Relaxed structures: CoNiSi4

One point defect at a time was put into CoNiSi4: Si vacancy; Ni vacancy; Si interstitial. The perfect cell has 24 atoms. Its lattice was held, and the atoms relaxed.

A neutral Si interstitial in CoNiSi4 (P4/mmm), 24-atom cell, relaxed in PBE (VASP):
{"group": "Fmm2", "cell": {"a": 10.73, "b": 10.782, "c": 10.782}, "sites": [["Co", "8b", 0.25, 0.25, 0.0107], ["Co", "8d", 0.2337, 0, 0.2584], ["Ni", "4a", 0, 0, 0.3202], ["Ni", "4a", 0, 0, 0.9966], ["Ni", "8c", 0, 0.2389, 0.7555], ["Si", "4a", 0, 0, 0.5252], ["Si", "16e", 0.1191, 0.1265, 0.1271], ["Si", "16e", 0.1313, 0.1197, 0.8806], ["Si", "16e", 0.1341, 0.1454, 0.3801], ["Si", "16e", 0.14, 0.126, 0.6394]]}
